Relaxed structures: NbWSe2Te2

The amount of V in NbWSe2Te2 was varied, by putting it in place of one Nb atom (next to 3 Se and 3 Te) in cells of 36 and 24 atoms. In each cell the atoms and the lattice relaxed.

NbWSe2Te2 (P3m1), relaxed in rev-vdW-DF2 (VASP):
{"group": "P3m1", "cell": {"a": 3.49, "c": 26.996}, "sites": [["Nb", "1a", 0, 0, 0.3752], ["Nb", "1c", "2/3", "1/3", 0.1409], ["Se", "1a", 0, 0, 0.201], ["Se", "1a", 0, 0, 0.5511], ["Se", "1c", "2/3", "1/3", 0.3134], ["Se", "1c", "2/3", "1/3", 0.437], ["Te", "1a", 0, 0, 0.0687], ["Te", "1a", 0, 0, 0.6792], ["Te", "1c", "2/3", "1/3", 0.8061], ["Te", "1c", "2/3", "1/3", 0.9426], ["W", "1a", 0, 0, 0.8743], ["W", "1c", "2/3", "1/3", 0.6105]]}

V substituting for Nb (next to 3 Se and 3 Te) in NbWSe2Te2 (P3m1), 16.7% V, spin-polarized, relaxed in rev-vdW-DF2 (VASP):
{"group": "P31m", "cell": {"a": 6.029, "c": 26.979}, "sites": [["Nb", "2b", "1/3", "2/3", 0.8586], ["Nb", "3c", 0, 0.3335, 0.6252], ["Se", "1a", 0, 0, 0.5632], ["Se", "1a", 0, 0, 0.6871], ["Se", "2b", "1/3", "2/3", 0.5632], ["Se", "2b", "1/3", "2/3", 0.6873], ["Se", "3c", 0, 0.3227, 0.8003], ["Se", "3c", 0, 0.3333, 0.4491], ["Te", "1a", 0, 0, 0.0572], ["Te", "1a", 0, 0, 0.1935], ["Te", "2b", "1/3", "2/3", 0.0567], ["Te", "2b", "1/3", "2/3", 0.1938], ["Te", "3c", 0, 0.3259, 0.9299], ["Te", "3c", 0, 0.3333, 0.3208], ["V", "1a", 0, 0, 0.8588], ["W", "1a", 0, 0, 0.3896], ["W", "2b", "1/3", "2/3", 0.3896], ["W", "3c", 0, 0.3343, 0.1254]]}

V substituting for Nb (next to 3 Se and 3 Te) in NbWSe2Te2 (P3m1), 25% V, spin-polarized, relaxed in rev-vdW-DF2 (VASP):
24
Lattice="3.4771 0 0 -1.7385 3.0112 0 0 0 53.8435" pbc="T T T"
Te 0 0 1.98
V 1.739 1.004 3.815
Se 0 0 5.291
Se 1.739 1.004 8.343
Nb 0 0 10.016
Se 1.739 1.004 11.689
Se 0 0 14.764
W 1.739 1.004 16.37
Te 0 0 18.23
Te 1.739 1.004 21.658
W 0 0 23.504
Te 1.739 1.004 25.353
Te 0 0 28.762
Nb 1.739 1.004 30.716
Se 0 0 32.345
Se 1.739 1.004 35.381
Nb 0 0 37.055
Se 1.739 1.004 38.728
Se 0 0 41.807
W 1.739 1.004 43.414
Te 0 0 45.272
Te 1.739 1.004 48.697
W 0 0 50.542
Te 1.739 1.004 52.391
